Relaxed structures: HfS2

Biaxial strain was applied to HfS2 in the (0001) plane. Positive strain is tensile. The atoms and the rest of the lattice relaxed, so that the only stress is the imposed one.

HfS2 (P-3m1), -0.8% biaxial strain in the (0001) plane, relaxed in PBE+D3(BJ) (VASP):
{"group": "P-3m1", "cell": {"a": 3.569, "c": 5.773}, "sites": [["Hf", "1a", 0, 0, 0], ["S", "2d", "1/3", "2/3", 0.2542]]}

HfS2 (P-3m1), +0.8% biaxial strain in the (0001) plane, relaxed in PBE+D3(BJ) (VASP):
{"group": "P-3m1", "cell": {"a": 3.627, "c": 5.738}, "sites": [["Hf", "1a", 0, 0, 0], ["S", "2d", "1/3", "2/3", 0.2512]]}

HfS2 (P-3m1), +1.6% biaxial strain in the (0001) plane, relaxed in PBE+D3(BJ) (VASP):
{"group": "P-3m1", "cell": {"a": 3.656, "c": 5.719}, "sites": [["Hf", "1a", 0, 0, 0], ["S", "2d", "1/3", "2/3", 0.2496]]}

HfS2 (P-3m1), +1.6% biaxial strain in the (0001) plane, other dimensions held, relaxed in PBE+D3(BJ) (VASP):
{"group": "P-3m1", "cell": {"a": 3.656, "c": 5.756}, "sites": [["Hf", "1a", 0, 0, 0], ["S", "2d", "1/3", "2/3", 0.2483]]}
